Relaxed structures: Sn2TiSe6

In Sn2TiSe6, every Se atom was replaced by S or Te. Each began in the structure of Sn2TiSe6, and the atoms and the lattice relaxed within its symmetry.

Sn2TiSe6 (C2/m), relaxed in vdW-DF2 (VASP):
{"group": "C2/m", "cell": {"a": 14.025, "b": 3.933, "c": 9.49, "beta": 103.04}, "sites": [["Se", "4i", 0.019, 0, 0.2859], ["Se", "4i", 0.1313, 0.5, 0.0178], ["Se", "4i", 0.186, 0.5, 0.6394], ["Sn", "4i", 0.1675, 0.5, 0.3284], ["Ti", "2a", 0, 0, 0]]}

Sn2TiS6 (C2/m), relaxed in rVV10 (our DFT code):
{"group": "C2/m", "cell": {"a": 13.132, "b": 3.641, "c": 8.718, "beta": 103.69}, "sites": [["S", "4i", 0.022, 0, 0.2932], ["S", "4i", 0.1315, 0.5, 0.019], ["S", "4i", 0.1907, 0.5, 0.6407], ["Sn", "4i", 0.1657, 0.5, 0.3283], ["Ti", "2a", 0, 0, 0]]}

Sn2TiS6 (C2/m), relaxed in vdW-DF2 (VASP):
{"group": "C2/m", "cell": {"a": 13.583, "b": 3.719, "c": 8.979, "beta": 104.45}, "sites": [["S", "4i", 0.0249, 0, 0.2899], ["S", "4i", 0.1282, 0.5, 0.021], ["S", "4i", 0.1931, 0.5, 0.6384], ["Sn", "4i", 0.166, 0.5, 0.3277], ["Ti", "2a", 0, 0, 0]]}

Sn2TiS6 (C2/m), relaxed in rev-vdW-DF2 (CP2K):
{"group": "C2/m", "cell": {"a": 12.977, "b": 3.627, "c": 8.645, "beta": 103.2}, "sites": [["S", "4i", 0.0199, 0, 0.2916], ["S", "4i", 0.1315, 0.5, 0.0159], ["S", "4i", 0.1892, 0.5, 0.6416], ["Sn", "4i", 0.1655, 0.5, 0.3269], ["Ti", "2a", 0, 0, 0]]}

Sn2TiTe6 (C2/m), relaxed in rVV10 (our DFT code):
{"group": "C2/m", "cell": {"a": 14.735, "b": 4.079, "c": 9.584, "beta": 96.69}, "sites": [["Sn", "4i", 0.1695, 0.5, 0.3319], ["Te", "4i", 0.0107, 0, 0.2922], ["Te", "4i", 0.1344, 0.5, 0.0056], ["Te", "4i", 0.178, 0.5, 0.6533], ["Ti", "2a", 0, 0, 0]]}

Sn2TiTe6 (C2/m), relaxed in vdW-DF2 (VASP):
{"group": "C2/m", "cell": {"a": 15.4, "b": 4.224, "c": 9.902, "beta": 97.55}, "sites": [["Sn", "4i", 0.1727, 0.5, 0.3305], ["Te", "4i", 0.0149, 0, 0.2865], ["Te", "4i", 0.1295, 0.5, 0.0046], ["Te", "4i", 0.1796, 0.5, 0.6508], ["Ti", "2a", 0, 0, 0]]}

Sn2TiTe6 (C2/m), relaxed in r2SCAN+rVV10 (our DFT code):
{"group": "C2/m", "cell": {"a": 14.866, "b": 3.962, "c": 9.705, "beta": 102.34}, "sites": [["Sn", "4i", 0.171, 0.5, 0.3291], ["Te", "4i", 0.0193, 0, 0.2897], ["Te", "4i", 0.1349, 0.5, 0.0145], ["Te", "4i", 0.1828, 0.5, 0.6416], ["Ti", "2a", 0, 0, 0]]}

Sn2TiTe6 (C2/m), relaxed in rev-vdW-DF2 (CP2K):
{"group": "C2/m", "cell": {"a": 14.814, "b": 4.055, "c": 9.574, "beta": 97.53}, "sites": [["Sn", "4i", 0.1703, 0.5, 0.3308], ["Te", "4i", 0.0119, 0, 0.291], ["Te", "4i", 0.1334, 0.5, 0.0051], ["Te", "4i", 0.1785, 0.5, 0.6519], ["Ti", "2a", 0, 0, 0]]}

Sn2TiS6 (C2/m), held on the lattice of Sn2TiSe6, relaxed in rVV10 (our DFT code):
{"group": "C2/m", "cell": {"a": 13.526, "b": 3.83, "c": 9.133, "beta": 102.04}, "sites": [["S", "4i", 0.0281, 0, 0.2857], ["S", "4i", 0.1247, 0.5, 0.0256], ["S", "4i", 0.1954, 0.5, 0.6353], ["Sn", "4i", 0.1667, 0.5, 0.3285], ["Ti", "2a", 0, 0, 0]]}

Sn2TiS6 (C2/m), held on the lattice of Sn2TiSe6, relaxed in vdW-DF2 (VASP):
{"group": "C2/m", "cell": {"a": 14.028, "b": 3.933, "c": 9.487, "beta": 103.05}, "sites": [["S", "4i", 0.0303, 0, 0.2793], ["S", "4i", 0.121, 0.5, 0.0268], ["S", "4i", 0.1979, 0.5, 0.6324], ["Sn", "4i", 0.1671, 0.5, 0.3265], ["Ti", "2a", 0, 0, 0]]}

Sn2TiS6 (C2/m), held on the lattice of Sn2TiSe6, relaxed in r2SCAN+rVV10 (our DFT code):
{"group": "C2/m", "cell": {"a": 13.874, "b": 3.74, "c": 9.077, "beta": 105.64}, "sites": [["S", "4i", 0.0325, 0, 0.2869], ["S", "4i", 0.1231, 0.5, 0.0304], ["S", "4i", 0.2006, 0.5, 0.6321], ["Sn", "4i", 0.166, 0.5, 0.3297], ["Ti", "2a", 0, 0, 0]]}

Sn2TiS6 (C2/m), held on the lattice of Sn2TiSe6, relaxed in rev-vdW-DF2 (CP2K):
{"group": "C2/m", "cell": {"a": 13.548, "b": 3.807, "c": 9.088, "beta": 102.47}, "sites": [["S", "4i", 0.027, 0, 0.283], ["S", "4i", 0.1234, 0.5, 0.0226], ["S", "4i", 0.1953, 0.5, 0.6357], ["Sn", "4i", 0.1665, 0.5, 0.3273], ["Ti", "2a", 0, 0, 0]]}
